IrNi3 (R-3m)

IrNi3 was built from IrCo3 (R-3m; itself made from Co by substitution) by replacing Co by Ni.

Method
Structure relaxed by PBE in the program VASP. Relaxed separately: the machine-learned potential SevenNet-0.

Computing times, on virtual CPUs of a shared Intel Xeon (Granite Rapids) server
Method | k-points | One run
PBE (VASP) | 16×16×16 | 2 min on 8 CPUs
SevenNet-0 | n/a | under 1 s on 1 CPU
One run is the wall time to compute the 4-atom cell from scratch, at fixed geometry with those k-points, plus any analysis of its bands, orbitals and charges, which differs between methods.

The density of states is a broadened average over interpolated bands, and can be 20% or more from the value at the Fermi level itself. The Fermi velocity is from interpolated bands, which at times puts it 10 to 20% too low. Bulk IrNi3 was computed with parallel spins. At its relaxed geometry under PBE, one antiparallel start ends within 15 meV per magnetic atom, so the true order is left open.

Properties
Formation energy (eV/atom): PBE gives 0.063, SevenNet-0 gives 0.081
Spin moment per atom (μB): PBE gives 0.57
Volume per atom (Å³): PBE gives 12.16, SevenNet-0 gives 12.12
Bulk modulus (GPa): SevenNet-0 gives 247
Density of states at E_F (states/eV per atom): PBE gives 1.78
Mean Fermi velocity (10⁵ m/s): PBE gives 2.3

It has no band gap in PBE, and the states at the Fermi level are mainly Ni d and Ir d.

Stability
At 0 K, SevenNet-0 finds no imaginary vibration in a supercell of 64 atoms. In PBE it is unstable against its elements.

Structure
The crystal is trigonal (R-3m). Its primitive cell in extended XYZ format, in Å:
4
Lattice="1.3074 2.2644 0 -1.3074 2.2644 0 0 -1.5096 8.2123" pbc="T T T"
Ni 0 0 6.231
Ni 0 0 0
Ni 0 3.019 1.981
Ir 0 1.51 4.106